Relaxed structures: KCu2NbS4

In KCu2NbS4, a fraction x of the K atoms was replaced by Tl. Every composition used one cell of 16 atoms with 2 of these sites, and the atoms and the lattice relaxed.

KCu2NbS4 (Ama2), relaxed in HSE06:
{"group": "Ama2", "cell": {"a": 7.579, "b": 18.627, "c": 5.557}, "sites": [["Cu", "4a", 0, 0, 0.2659], ["Cu", "4b", 0.25, 0.3956, 0.2461], ["K", "4b", 0.25, 0.1789, 0.001], ["Nb", "4b", 0.25, 0.3899, 0.7461], ["S", "4b", 0.25, 0.2937, 0.4958], ["S", "4b", 0.25, 0.4931, 0.5145], ["S", "8c", 0.0057, 0.3937, 0.9872]]}

KCu2NbS4 (Ama2), relaxed in PBEsol:
{"group": "Ama2", "cell": {"a": 7.342, "b": 18.143, "c": 5.453}, "sites": [["Cu", "4a", 0, 0, 0.2656], ["Cu", "4b", 0.25, 0.395, 0.247], ["K", "4b", 0.25, 0.1792, 0.9969], ["Nb", "4b", 0.25, 0.3881, 0.747], ["S", "4b", 0.25, 0.2899, 0.4862], ["S", "4b", 0.25, 0.4944, 0.5092], ["S", "8c", 0.0021, 0.1056, 0.4959]]}

KCu2NbS4 (Ama2), relaxed in r2SCAN:
{"group": "Ama2", "cell": {"a": 7.447, "b": 18.424, "c": 5.503}, "sites": [["Cu", "4a", 0, 0, 0.2668], ["Cu", "4b", 0.25, 0.3958, 0.2473], ["K", "4b", 0.25, 0.1786, 0.9944], ["Nb", "4b", 0.25, 0.3888, 0.7471], ["S", "4b", 0.25, 0.2919, 0.4884], ["S", "4b", 0.25, 0.494, 0.5121], ["S", "8c", 0.0007, 0.3947, 0.9939]]}

KCu2NbS4 (Ama2), relaxed in r2SCAN+SOC:
{"group": "Ama2", "cell": {"a": 7.448, "b": 18.425, "c": 5.503}, "sites": [["Cu", "4a", 0, 0, 0.2667], ["Cu", "4b", 0.25, 0.3958, 0.2474], ["K", "4b", 0.25, 0.1785, 0.9939], ["Nb", "4b", 0.25, 0.3888, 0.7472], ["S", "4b", 0.25, 0.2919, 0.4884], ["S", "4b", 0.25, 0.494, 0.5122], ["S", "8c", 0.0007, 0.3948, 0.994]]}

KTlCu4Nb2S8 (Pm), relaxed in r2SCAN+SOC:
{"group": "Pm", "cell": {"a": 5.514, "b": 7.431, "c": 9.542, "beta": 105.58}, "sites": [["Cu", "1a", 0.6454, 0, 0.7914], ["Cu", "1b", 0.8426, 0.5, 0.2102], ["Cu", "2c", 0.2616, 0.2498, 0.9992], ["K", "1b", 0.8081, 0.5, 0.6424], ["Nb", "1a", 0.1381, 0, 0.7757], ["Nb", "1b", 0.3472, 0.5, 0.2219], ["S", "1a", 0.0023, 0, 0.9872], ["S", "1a", 0.7873, 0, 0.5827], ["S", "1b", 0.0129, 0.5, 0.012], ["S", "1b", 0.1822, 0.5, 0.4169], ["S", "2c", 0.3904, 0.2497, 0.7885], ["S", "2c", 0.5887, 0.2503, 0.2095], ["Tl", "1a", 0.24, 0, 0.3651]]}

TlCu2NbS4 (Ama2), relaxed in PBEsol:
{"group": "Ama2", "cell": {"a": 7.247, "b": 17.916, "c": 5.455}, "sites": [["Cu", "4a", 0, 0, 0.2637], ["Cu", "4b", 0.25, 0.3931, 0.2438], ["Nb", "4b", 0.25, 0.3859, 0.7437], ["S", "4b", 0.25, 0.2867, 0.4816], ["S", "4b", 0.25, 0.4936, 0.5049], ["S", "8c", 0.0054, 0.107, 0.4926], ["Tl", "4b", 0.25, 0.1814, 0.0208]]}

TlCu2NbS4 (Ama2), relaxed in r2SCAN:
{"group": "Ama2", "cell": {"a": 7.395, "b": 18.353, "c": 5.517}, "sites": [["Cu", "4a", 0, 0, 0.2615], ["Cu", "4b", 0.25, 0.3948, 0.2427], ["Nb", "4b", 0.25, 0.388, 0.7424], ["S", "4b", 0.25, 0.2908, 0.4835], ["S", "4b", 0.25, 0.4934, 0.5064], ["S", "8c", 0.0009, 0.1055, 0.4888], ["Tl", "4b", 0.25, 0.1814, 0.0297]]}

TlCu2NbS4 (Ama2), relaxed in r2SCAN+SOC:
{"group": "Ama2", "cell": {"a": 7.395, "b": 18.379, "c": 5.522}, "sites": [["Cu", "4a", 0, 0, 0.2587], ["Cu", "4b", 0.25, 0.3947, 0.2406], ["Nb", "4b", 0.25, 0.3881, 0.7401], ["S", "4b", 0.25, 0.2911, 0.4818], ["S", "4b", 0.25, 0.4933, 0.5039], ["S", "8c", 0.0008, 0.1053, 0.4865], ["Tl", "4b", 0.25, 0.1813, 0.0456]]}
